Crystal record: Y4O4I3Br (Cm)

This crystal was built from YOCl (R-3m) by replacing Cl by Br, then replacing 75% of the Br by I in an ordered pattern.

Method
r2SCAN+D3(BJ): meta-GGA DFT, gave the structure
HSE06+D3(BJ): hybrid DFT, relaxed for itself
rVV10: plane-wave DFT, relaxed for itself

Computing times, on virtual CPUs of a shared Intel Xeon server
Method | k-points | One run
r2SCAN+D3(BJ) | 7×4×7 | 5.7 min on 2 CPUs
rVV10 | 7×4×7 | 3.1 min on 2 CPUs
HSE06+D3(BJ) | 4×3×4 | 4 min on 2 CPUs
One run is the wall time to compute the 12-atom cell from scratch, at fixed geometry with those k-points, plus any analysis of its bands, orbitals and charges, which differs between methods. Semilocal runs correct the energies, forces and stresses of HSE06+D3(BJ) for a coarse k-mesh, and a single run's time leaves them out.

Spin-orbit coupling is left out of the properties listed below, though the crystal holds I. The formation energy's elemental references include the Br2 molecule and the I2 molecule. HSE06+D3(BJ): In tests on layered crystals, this functional made a layer's own lattice about 1% too small, and put the layers about 3% too close. The HSE06+D3(BJ) k-mesh is coarse, which can put its gap about 0.05 eV off.

Structure
data_Y4O4I3Br
_symmetry_space_group_name_H-M 'Cm'
_symmetry_Int_Tables_number 8
_cell_length_a 21.266
_cell_length_b 3.885
_cell_length_c 6.716
_cell_angle_alpha 90
_cell_angle_beta 95.91
_cell_angle_gamma 90
loop_
_atom_site_label
_atom_site_fract_x
_atom_site_fract_y
_atom_site_fract_z
O1 0.2085 0 0.0704
O2 0.7088 0 0.569
O3 0.7889 0 0.9293
O4 0.2893 0 0.4299
Br1 0.0932 0 0.6988
I1 0.5796 0 0.1949
I2 0.9177 0 0.305
I3 0.4183 0 0.8043
Y1 0.3149 0 0.1046
Y2 0.8153 0 0.6046
Y3 0.6827 0 0.8934
Y4 0.1829 0 0.3959

Properties
Property | r2SCAN+D3(BJ) | HSE06+D3(BJ) | rVV10
Band gap (eV) | 2.55 | 3.14 | 2.06
Formation energy (eV/atom) | −3.157 | −3.134 | −3.019
Volume per atom (Å³) | 22.99 | 21.95 | 23.38
Bulk modulus (GPa) | n/a | n/a | 40

In r2SCAN+D3(BJ) the gap is indirect; the valence edge is mainly I p; the conduction edge is mainly Y d.

Stability
At 0 K, r2SCAN+D3(BJ) finds no imaginary vibration at the zone centre.